Relaxed structures: Mo3ReS8

Shear strain was applied to Mo3ReS8 between [1-100] and [11-20]. The strain is the decrease of the right angle between them, in hundredths of a radian. Only the atoms relaxed in the strained cells.

Mo3ReS8 (P-6m2), +4.5% shear strain between [1-100] and [11-20], relaxed in PBE+D3(BJ) (VASP):
{"group": "Pm", "cell": {"a": 3.086, "b": 23.99, "c": 3.147, "beta": 118.05}, "sites": [["Mo", "1a", 0.0008, 0, 0.9983], ["Mo", "2c", 0.3329, 0.2516, 0.6682], ["Re", "1b", 0.9998, 0.5, 0.0001], ["S", "2c", 0.3341, 0.4351, 0.6598], ["S", "2c", 0.3346, 0.0653, 0.6605], ["S", "2c", 0.9991, 0.317, 0.0061], ["S", "2c", 0.9991, 0.1864, 0.0062]]}
